Crystal record: HfZrSi2 (Cmmm)

HfZrSi2 was modelled from HfTiSi2 (Pmm2; itself made from TiSi by substitution) by replacing Ti by Zr.

Method
PBE: plane-wave DFT (GPAW), gave the structure
PET-OMAD-S: machine-learned potential, relaxed for itself

Computing times, on virtual CPUs of a shared server
Method | k-points | One run
PBE (GPAW) | 14×14×5 | 2.4 min on 4 CPUs
r2SCAN (VASP) | 14×14×5 | not given
PET-OMAD-S | n/a | under 1 s on 1 CPU
One run is the wall time to compute the 4-atom cell from scratch, at fixed geometry with those k-points, plus any analysis of its bands, orbitals and charges, which differs between methods.

A machine-learned potential finds that this structure, once disturbed, distorts and gains at least 337 meV per atom. The density of states is a broadened average over interpolated bands, and can be 20% or more from the value at the Fermi level itself. The Fermi velocity is from interpolated bands, which at times puts it 10 to 20% too low.

Structure
The crystal is orthorhombic (Cmmm). Its primitive cell in POSCAR format:
HfZrSi2
1.0
1.9566 0 -2.408
1.9566 0 2.408
0 -7.6307 0
Si Zr Hf
2 1 1
Direct
0.4492 0.5508 0.2517
0.4492 0.5508 0.7483
0.9492 0.0508 0
0.9492 0.0508 0.5

Properties
Formation energy (eV/atom): PBE gives −0.514, PET-OMAD-S gives −0.581
Volume per atom (Å³): PBE gives 17.98, PET-OMAD-S gives 17.33
Density of states at E_F (states/eV per atom): PBE gives 0.47
Mean Fermi velocity (10⁵ m/s): PBE gives 4.4

It has no band gap in PBE, and the states at the Fermi level are mainly Zr d and Hf d.

Stability
At 0 K, PET-OMAD-S finds it unstable, with imaginary vibration at the zone centre (down to 55i cm⁻¹).